Trigonal LiSbS3 from first principles

LiSbS3 was built from LiNbS3 (R3c; itself made from LiTaO3 by substitution) by replacing Nb by Sb.

How was it computed?
The geometry is from PBE (VASP, 520 eV cutoff) under symmetry constraints. Single-point runs followed with the hybrid HSE06@PBE (GPAW) and r2SCAN (GPAW). Values from the machine-learned potential PET-MAD-S 1.6 follow a separate relaxation.

Computing times, on virtual CPUs of a shared server
Method | k-points | One run
PBE (VASP) | 5×5×5 | not given
r2SCAN (GPAW) | 5×5×5 | 6.8 min on 2 CPUs
HSE06@PBE (GPAW) | 3×3×3 | 2 min on 2 CPUs
PET-MAD-S 1.6 | n/a | under 1 s on 1 CPU
One run is the wall time to compute the 10-atom cell from scratch, at fixed geometry with those k-points, plus any analysis of its bands, orbitals and charges, which differs between methods.

The formation energy's elemental references include the S8 molecule. In PBE, the valence edge lies off the points of symmetry and was only roughly located, which at times puts the hole mass 10% or more off.

Where are the atoms?
Trigonal, R3c (No. 161, hexagonal axes), with a = 6.440 Å, c = 17.268 Å
Li 6a (0, 0, 0.2011)
S 18b (0.0339, 0.3656, 0.2710)
Sb 6a (0, 0, 0.4976)

Li has 6 S at 2.55 to 2.56 Å; Sb has 6 S at 2.49 to 2.67 Å.

What does the calculation predict?
Property | Method and value
Band gap (eV) | PBE gives 0.52, HSE06@PBE gives 1.05, r2SCAN gives 0.65
Formation energy (eV/atom) | PBE gives −0.347, PET-MAD-S 1.6 gives −0.452
Volume per atom (Å³) | PBE gives 20.68, PET-MAD-S 1.6 gives 20.13
Bulk modulus (GPa) | PET-MAD-S 1.6 gives 51
Harmonic-mean hole mass (m_e) | PBE gives 0.82

In PBE the gap is indirect; the valence edge is mainly S p; the conduction edge is mainly S p and Sb s.

What is known of its stability?
At 0 K, PET-MAD-S 1.6 finds no imaginary vibration in a supercell of 80 atoms.